Relaxed structures: SrCaAuSi3

In SrCaAuSi3, one Au atom in 4 was replaced by Ag or Pt. All runs used one cell of 24 atoms, in which the atoms and the lattice relaxed.

Ag substituting for Au in SrCaAuSi3 (Fmmm), 1 in 4, relaxed in r2SCAN:
24
Lattice="-8.3132 0 0 0 -4.5271 -7.1833 0 -4.5271 7.1833" pbc="T T T"
Si -6.276 -4.527 -5.989
Si -2.037 -4.527 -5.989
Au -4.157 -4.527 -4.767
Si 0 -4.527 -4.816
Ca -6.247 -2.268 -3.599
Ca -2.066 -2.268 -3.599
Si -4.157 -4.527 -2.357
Au 0 -4.527 -2.41
Si -6.203 -4.527 -1.19
Si -2.11 -4.527 -1.19
Sr -4.157 -6.784 0.008
Sr 0 -6.801 -0.001
Sr -4.157 -2.27 0.008
Sr 0 -2.253 -0.001
Si -6.204 -4.527 1.18
Si -2.11 -4.527 1.18
Si -4.157 -4.527 2.339
Au 0 -4.527 2.414
Ca -6.247 -2.259 3.585
Ca -2.066 -2.259 3.585
Ag -4.157 -4.527 4.769
Si 0 -4.527 4.828
Si -6.287 -4.527 6.006
Si -2.026 -4.527 6.006

Ag substituting for Au in SrCaAuSi3 (Fmmm), 1 in 4, relaxed in PBEsol:
24
Lattice="-8.2726 0 0 0 -4.4486 -7.1518 0 -4.4486 7.1518" pbc="T T T"
Si -6.239 -4.449 -5.963
Si -2.033 -4.449 -5.963
Si 0 -4.449 -4.797
Au -4.136 -4.449 -4.745
Ca -6.216 -2.228 -3.582
Ca -2.057 -2.228 -3.582
Au 0 -4.449 -2.402
Si -4.136 -4.449 -2.347
Si -6.177 -4.449 -1.185
Si -2.096 -4.449 -1.185
Sr -4.136 -6.661 0.008
Sr 0 -6.688 -0.001
Sr -4.136 -2.236 0.008
Sr 0 -2.21 -0.001
Si -6.178 -4.449 1.178
Si -2.095 -4.449 1.178
Si -4.136 -4.449 2.335
Au 0 -4.449 2.405
Ca -6.216 -2.22 3.57
Ca -2.057 -2.22 3.57
Ag -4.136 -4.449 4.747
Si 0 -4.449 4.806
Si -6.247 -4.449 5.976
Si -2.025 -4.449 5.976

Ag substituting for Au in SrCaAuSi3 (Fmmm), 1 in 4, relaxed in r2SCAN+SOC:
24
Lattice="-8.3017 0 0 0 -4.5291 -7.1742 0 -4.5291 7.1742" pbc="T T T"
Si -6.265 -4.529 -5.978
Si -2.037 -4.529 -5.978
Au -4.151 -4.529 -4.761
Si 0 -4.529 -4.806
Ca -6.24 -2.27 -3.595
Ca -2.061 -2.27 -3.595
Si -4.151 -4.529 -2.358
Au 0 -4.529 -2.407
Si -6.198 -4.529 -1.191
Si -2.104 -4.529 -1.191
Sr -4.151 -6.787 0.009
Sr 0 -6.804 -0.001
Sr -4.151 -2.271 0.009
Sr 0 -2.255 -0.001
Si -6.199 -4.529 1.18
Si -2.102 -4.529 1.18
Si -4.151 -4.529 2.336
Au 0 -4.529 2.411
Ca -6.24 -2.259 3.579
Ca -2.061 -2.259 3.579
Ag -4.151 -4.529 4.763
Si 0 -4.529 4.818
Si -6.278 -4.529 5.998
Si -2.024 -4.529 5.998

Pt substituting for Au in SrCaAuSi3 (Fmmm), 1 in 4, relaxed in r2SCAN:
24
Lattice="-8.2803 0 0 0 -4.5138 -7.1665 0 -4.5138 7.1665" pbc="T T T"
Si -6.246 -4.514 -5.998
Si -2.034 -4.514 -5.998
Au -4.14 -4.514 -4.756
Si 0 -4.514 -4.817
Si -4.14 -4.514 -2.357
Au 0 -4.514 -2.419
Si -6.173 -4.514 -1.188
Si -2.108 -4.514 -1.188
Sr -4.14 -6.788 -0.018
Sr 0 -6.765 0.001
Sr 0 -2.262 0.001
Sr -4.14 -2.24 -0.018
Si -6.158 -4.514 1.194
Si -2.122 -4.514 1.194
Si -4.14 -4.514 2.411
Au 0 -4.514 2.418
Ca -6.181 -6.737 3.6
Ca -2.099 -6.737 3.6
Ca -6.181 -2.291 3.6
Ca -2.099 -2.291 3.6
Pt -4.14 -4.514 4.75
Si 0 -4.514 4.835
Si -6.192 -4.514 5.945
Si -2.089 -4.514 5.945

Pt substituting for Au in SrCaAuSi3 (Fmmm), 1 in 4, relaxed in PBEsol:
24
Lattice="-8.2435 0 0 0 -4.437 -7.1383 0 -4.437 7.1383" pbc="T T T"
Si -6.215 -4.437 -5.973
Si -2.029 -4.437 -5.973
Si 0 -4.437 -4.797
Au -4.122 -4.437 -4.739
Au 0 -4.437 -2.41
Si -4.122 -4.437 -2.348
Si -6.151 -4.437 -1.184
Si -2.092 -4.437 -1.184
Sr -4.122 -6.667 -0.019
Sr 0 -6.655 0.001
Sr -4.122 -2.207 -0.019
Sr 0 -2.219 0.001
Si -6.137 -4.437 1.19
Si -2.106 -4.437 1.19
Si -4.122 -4.437 2.397
Au 0 -4.437 2.411
Ca -6.154 -6.624 3.585
Ca -2.09 -6.624 3.585
Ca -6.154 -2.25 3.585
Ca -2.09 -2.25 3.585
Pt -4.122 -4.437 4.73
Si 0 -4.437 4.817
Si -6.163 -4.437 5.922
Si -2.08 -4.437 5.922

Pt substituting for Au in SrCaAuSi3 (Fmmm), 1 in 4, relaxed in r2SCAN+SOC:
24
Lattice="-8.264 0 0 0 -4.5187 -7.156 0 -4.5187 7.156" pbc="T T T"
Si -6.23 -4.519 -5.987
Si -2.034 -4.519 -5.987
Au -4.132 -4.519 -4.75
Si 0 -4.519 -4.804
Si -4.132 -4.519 -2.358
Au 0 -4.519 -2.414
Si -6.164 -4.519 -1.188
Si -2.1 -4.519 -1.188
Sr -4.132 -6.794 -0.018
Sr 0 -6.774 0.002
Sr 0 -2.263 0.002
Sr -4.132 -2.244 -0.018
Si -6.151 -4.519 1.193
Si -2.113 -4.519 1.193
Si -4.132 -4.519 2.41
Au 0 -4.519 2.412
Ca -6.17 -6.746 3.593
Ca -2.094 -6.746 3.593
Ca -6.17 -2.292 3.593
Ca -2.094 -2.292 3.593
Pt -4.132 -4.519 4.744
Si 0 -4.519 4.821
Si -6.178 -4.519 5.936
Si -2.086 -4.519 5.936
